Relaxed structures: MgHgSe2

In MgHgSe2, a fraction x of the Se atoms was replaced by S. Every composition used one cell of 8 atoms with 4 of these sites, and the atoms and the lattice relaxed.

MgHgSe2 (Pmn21), relaxed in HSE06:
{"group": "Pmn2_1", "cell": {"a": 4.304, "b": 8.541, "c": 6.061}, "sites": [["Hg", "2a", 0, 0.6323, 0.9961], ["Mg", "2a", 0, 0.1226, 0.0001], ["Se", "2a", 0, 0.37, 0.7561], ["Se", "2a", 0, 0.885, 0.7361]]}

MgHgSe2 (Pmn21), relaxed in LDA+SOC:
{"group": "Pmn2_1", "cell": {"a": 4.238, "b": 8.372, "c": 5.946}, "sites": [["Hg", "2a", 0, 0.6339, 0.9974], ["Mg", "2a", 0, 0.1249, 0.0006], ["Se", "2a", 0, 0.3731, 0.7538], ["Se", "2a", 0, 0.8852, 0.7365]]}

MgHgSe2 (Pmn21), relaxed in r2SCAN+SOC:
{"group": "Pmn2_1", "cell": {"a": 4.296, "b": 8.52, "c": 6.05}, "sites": [["Hg", "2a", 0, 0.6328, 0.9959], ["Mg", "2a", 0, 0.123, 0.0007], ["Se", "2a", 0, 0.3703, 0.756], ["Se", "2a", 0, 0.8858, 0.7357]]}

Mg2Hg2SeS3 (Pm), relaxed in HSE06:
{"group": "Pm", "cell": {"a": 5.859, "b": 4.159, "c": 8.248, "beta": 90.11}, "sites": [["Hg", "1a", 0.0001, 0, 0.3724], ["Hg", "1b", 0.5035, 0.5, 0.6339], ["Mg", "1a", 0.0081, 0, 0.8688], ["Mg", "1b", 0.4797, 0.5, 0.1241], ["S", "1a", 0.7583, 0, 0.6315], ["S", "1b", 0.2348, 0.5, 0.8809], ["S", "1b", 0.2574, 0.5, 0.3751], ["Se", "1a", 0.7348, 0, 0.1132]]}

MgHgS2 (Pmn21), relaxed in LDA+SOC:
{"group": "Pmn2_1", "cell": {"a": 4.048, "b": 7.991, "c": 5.681}, "sites": [["Hg", "2a", 0, 0.6355, 0.9973], ["Mg", "2a", 0, 0.1243, 0.0003], ["S", "2a", 0, 0.372, 0.7562], ["S", "2a", 0, 0.8866, 0.7344]]}

MgHgS2 (Pmn21), relaxed in r2SCAN+SOC:
{"group": "Pmn2_1", "cell": {"a": 4.1, "b": 8.139, "c": 5.78}, "sites": [["Hg", "2a", 0, 0.634, 0.9948], ["Mg", "2a", 0, 0.1224, 0.0007], ["S", "2a", 0, 0.369, 0.7588], ["S", "2a", 0, 0.8874, 0.734]]}
